Relaxed structures: PbSnSSe

Superlattices of PbSnSSe and PbSnTeSe were built with (001) interfaces. Each has n planes of S and then n of Te, and n was varied. Indices refer to the conventional cell of the ordered crystal (P4/mmm). Each stands free: its atoms and lattice relaxed, so the two kinds of layer share one in-plane lattice. The two pure crystals are given unstrained, in the same structure.

PbSnSSe (P4/mmm), unstable to distortion according to a learned potential, relaxed in LDA (GPAW):
{"group": "P4/mmm", "cell": {"a": 4.158, "c": 5.854}, "sites": [["Pb", "1a", 0, 0, 0], ["S", "1b", 0, 0, 0.5], ["Se", "1c", 0.5, 0.5, 0], ["Sn", "1d", 0.5, 0.5, 0.5]]}

PbSnSSe (P4/mmm), unstable to distortion according to a learned potential, relaxed in rev-vdW-DF2 (CP2K):
{"group": "P4/mmm", "cell": {"a": 4.313, "c": 6.067}, "sites": [["Pb", "1a", 0, 0, 0], ["S", "1b", 0, 0, 0.5], ["Se", "1c", 0.5, 0.5, 0], ["Sn", "1d", 0.5, 0.5, 0.5]]}

Pb2Sn2TeSSe2 (P4/mmm), 1 + 1 superlattice, unstable to distortion according to a learned potential, relaxed in r2SCAN (our DFT code):
{"group": "P4/mmm", "cell": {"a": 4.348, "c": 12.299}, "sites": [["Pb", "2g", 0, 0, 0.2635], ["S", "1b", 0, 0, 0.5], ["Se", "2h", 0.5, 0.5, 0.2537], ["Sn", "1c", 0.5, 0.5, 0], ["Sn", "1d", 0.5, 0.5, 0.5], ["Te", "1a", 0, 0, 0]]}

Pb2Sn2TeSSe2 (P4/mmm), 1 + 1 superlattice, unstable to distortion according to a learned potential, relaxed in PBEsol (our DFT code):
{"group": "P4/mmm", "cell": {"a": 4.291, "c": 12.156}, "sites": [["Pb", "2g", 0, 0, 0.2638], ["S", "1b", 0, 0, 0.5], ["Se", "2h", 0.5, 0.5, 0.2521], ["Sn", "1c", 0.5, 0.5, 0], ["Sn", "1d", 0.5, 0.5, 0.5], ["Te", "1a", 0, 0, 0]]}

Pb2Sn2TeSSe2 (P4/mmm), 1 + 1 superlattice, unstable to distortion according to a learned potential, relaxed in LDA (GPAW):
{"group": "P4/mmm", "cell": {"a": 4.244, "c": 12.025}, "sites": [["Pb", "2g", 0, 0, 0.2635], ["S", "1b", 0, 0, 0.5], ["Se", "2h", 0.5, 0.5, 0.2521], ["Sn", "1c", 0.5, 0.5, 0], ["Sn", "1d", 0.5, 0.5, 0.5], ["Te", "1a", 0, 0, 0]]}

Pb2Sn2TeSSe2 (P4/mmm), 1 + 1 superlattice, unstable to distortion according to a learned potential, relaxed in rev-vdW-DF2 (CP2K):
{"group": "P4/mmm", "cell": {"a": 4.402, "c": 12.467}, "sites": [["Pb", "2g", 0, 0, 0.263], ["S", "1b", 0, 0, 0.5], ["Se", "2h", 0.5, 0.5, 0.253], ["Sn", "1c", 0.5, 0.5, 0], ["Sn", "1d", 0.5, 0.5, 0.5], ["Te", "1a", 0, 0, 0]]}

Pb2Sn2TeSSe2 (P4/mmm), 2 + 2 superlattice, unstable to distortion according to a learned potential, relaxed in r2SCAN (our DFT code):
{"group": "P4/mmm", "cell": {"a": 4.347, "c": 24.626}, "sites": [["Pb", "1a", 0, 0, 0], ["Pb", "1b", 0, 0, 0.5], ["Pb", "2g", 0, 0, 0.2617], ["S", "2g", 0, 0, 0.3792], ["Se", "1c", 0.5, 0.5, 0], ["Se", "1d", 0.5, 0.5, 0.5], ["Se", "2h", 0.5, 0.5, 0.2552], ["Sn", "2h", 0.5, 0.5, 0.1262], ["Sn", "2h", 0.5, 0.5, 0.3774], ["Te", "2g", 0, 0, 0.1295]]}

Pb2Sn2TeSSe2 (P4/mmm), 2 + 2 superlattice, unstable to distortion according to a learned potential, relaxed in PBEsol (our DFT code):
{"group": "P4/mmm", "cell": {"a": 4.293, "c": 24.319}, "sites": [["Pb", "1a", 0, 0, 0], ["Pb", "1b", 0, 0, 0.5], ["Pb", "2g", 0, 0, 0.2614], ["S", "2g", 0, 0, 0.3794], ["Se", "1c", 0.5, 0.5, 0], ["Se", "1d", 0.5, 0.5, 0.5], ["Se", "2h", 0.5, 0.5, 0.254], ["Sn", "2h", 0.5, 0.5, 0.1266], ["Sn", "2h", 0.5, 0.5, 0.3773], ["Te", "2g", 0, 0, 0.1297]]}

Pb2Sn2TeSSe2 (P4/mmm), 2 + 2 superlattice, unstable to distortion according to a learned potential, relaxed in rev-vdW-DF2 (CP2K):
{"group": "P4/mmm", "cell": {"a": 4.402, "c": 24.954}, "sites": [["Pb", "1a", 0, 0, 0], ["Pb", "1b", 0, 0, 0.5], ["Pb", "2g", 0, 0, 0.2613], ["S", "2g", 0, 0, 0.3793], ["Se", "1c", 0.5, 0.5, 0], ["Se", "1d", 0.5, 0.5, 0.5], ["Se", "2h", 0.5, 0.5, 0.2545], ["Sn", "2h", 0.5, 0.5, 0.1264], ["Sn", "2h", 0.5, 0.5, 0.3775], ["Te", "2g", 0, 0, 0.1296]]}

Pb2Sn2TeSSe2 (P4/mmm), 3 + 3 superlattice, unstable to distortion according to a learned potential, relaxed in r2SCAN (our DFT code):
{"group": "P4/mmm", "cell": {"a": 4.356, "c": 36.866}, "sites": [["Pb", "2g", 0, 0, 0.0864], ["Pb", "2g", 0, 0, 0.2603], ["Pb", "2g", 0, 0, 0.4196], ["S", "1b", 0, 0, 0.5], ["S", "2g", 0, 0, 0.3387], ["Se", "2h", 0.5, 0.5, 0.0858], ["Se", "2h", 0.5, 0.5, 0.256], ["Se", "2h", 0.5, 0.5, 0.419], ["Sn", "1c", 0.5, 0.5, 0], ["Sn", "1d", 0.5, 0.5, 0.5], ["Sn", "2h", 0.5, 0.5, 0.1694], ["Sn", "2h", 0.5, 0.5, 0.3371], ["Te", "1a", 0, 0, 0], ["Te", "2g", 0, 0, 0.1725]]}

Pb2Sn2TeSSe2 (P4/mmm), 3 + 3 superlattice, unstable to distortion according to a learned potential, relaxed in PBEsol (our DFT code):
{"group": "P4/mmm", "cell": {"a": 4.301, "c": 36.396}, "sites": [["Pb", "2g", 0, 0, 0.0863], ["Pb", "2g", 0, 0, 0.2599], ["Pb", "2g", 0, 0, 0.4194], ["S", "1b", 0, 0, 0.5], ["S", "2g", 0, 0, 0.3387], ["Se", "2h", 0.5, 0.5, 0.0855], ["Se", "2h", 0.5, 0.5, 0.255], ["Se", "2h", 0.5, 0.5, 0.4187], ["Sn", "1c", 0.5, 0.5, 0], ["Sn", "1d", 0.5, 0.5, 0.5], ["Sn", "2h", 0.5, 0.5, 0.1693], ["Sn", "2h", 0.5, 0.5, 0.3369], ["Te", "1a", 0, 0, 0], ["Te", "2g", 0, 0, 0.1727]]}

Pb2Sn2TeSSe2 (P4/mmm), 3 + 3 superlattice, unstable to distortion according to a learned potential, relaxed in rev-vdW-DF2 (CP2K):
{"group": "P4/mmm", "cell": {"a": 4.41, "c": 37.358}, "sites": [["Pb", "2g", 0, 0, 0.0863], ["Pb", "2g", 0, 0, 0.2599], ["Pb", "2g", 0, 0, 0.4194], ["S", "1b", 0, 0, 0.5], ["S", "2g", 0, 0, 0.3387], ["Se", "2h", 0.5, 0.5, 0.0856], ["Se", "2h", 0.5, 0.5, 0.2555], ["Se", "2h", 0.5, 0.5, 0.4188], ["Sn", "1c", 0.5, 0.5, 0], ["Sn", "1d", 0.5, 0.5, 0.5], ["Sn", "2h", 0.5, 0.5, 0.1695], ["Sn", "2h", 0.5, 0.5, 0.3372], ["Te", "1a", 0, 0, 0], ["Te", "2g", 0, 0, 0.1725]]}

PbSnTeSe (P4/mmm), unstable to distortion according to a learned potential, relaxed in r2SCAN (our DFT code):
{"group": "P4/mmm", "cell": {"a": 4.439, "c": 6.314}, "sites": [["Pb", "1a", 0, 0, 0], ["Se", "1c", 0.5, 0.5, 0], ["Sn", "1d", 0.5, 0.5, 0.5], ["Te", "1b", 0, 0, 0.5]]}

PbSnTeSe (P4/mmm), unstable to distortion according to a learned potential, relaxed in LDA (GPAW):
{"group": "P4/mmm", "cell": {"a": 4.332, "c": 6.158}, "sites": [["Pb", "1a", 0, 0, 0], ["Se", "1c", 0.5, 0.5, 0], ["Sn", "1d", 0.5, 0.5, 0.5], ["Te", "1b", 0, 0, 0.5]]}

PbSnTeSe (P4/mmm), unstable to distortion according to a learned potential, relaxed in rev-vdW-DF2 (CP2K):
{"group": "P4/mmm", "cell": {"a": 4.493, "c": 6.394}, "sites": [["Pb", "1a", 0, 0, 0], ["Se", "1c", 0.5, 0.5, 0], ["Sn", "1d", 0.5, 0.5, 0.5], ["Te", "1b", 0, 0, 0.5]]}
